Relaxed structures: LiPd2Sn

Films of LiPd2Sn with (110) faces were cut to different thicknesses. Each has the bulk's composition, and bare surfaces. The in-plane lattice was held at the bulk's, and all atoms relaxed.

The (110) surface of LiPd2Sn (Fm-3m), 4.5 Å film, relaxed in PBE (VASP):
8
Lattice="4.4912 0 0 0 6.3515 0 0 0 15.2456" pbc="T T F"
Li 2.246 0 6.215
Sn 2.246 3.176 6.366
Pd 0 1.73 6.763
Pd 0 4.621 6.763
Pd 2.246 1.445 8.483
Pd 2.246 4.906 8.483
Sn 0 0 8.88
Li 0 3.176 9.031

The (110) surface of LiPd2Sn (Fm-3m), 6.7 Å film, relaxed in PBE (VASP):
12
Lattice="4.4912 0 0 0 6.3515 0 0 0 17.4913" pbc="T T F"
Li 2.246 0 6.372
Sn 2.246 3.176 6.439
Pd 0 1.698 6.697
Pd 0 4.654 6.697
Sn 0 0 8.746
Pd 2.246 1.592 8.746
Li 0 3.176 8.746
Pd 2.246 4.76 8.746
Pd 0 1.698 10.794
Pd 0 4.654 10.794
Li 2.246 0 11.119
Sn 2.246 3.176 11.052

The (110) surface of LiPd2Sn (Fm-3m), 9.0 Å film, relaxed in PBE (VASP):
16
Lattice="4.4912 0 0 0 6.3515 0 0 0 19.7369" pbc="T T F"
Li 2.246 0 6.381
Sn 2.246 3.176 6.364
Pd 0 1.724 6.713
Pd 0 4.627 6.713
Sn 0 0 8.746
Pd 2.246 1.619 8.719
Pd 2.246 4.732 8.719
Li 0 3.176 8.851
Li 2.246 0 10.886
Pd 0 1.556 11.018
Sn 2.246 3.176 10.99
Pd 0 4.795 11.018
Pd 2.246 1.452 13.024
Pd 2.246 4.9 13.024
Sn 0 0 13.372
Li 0 3.176 13.356
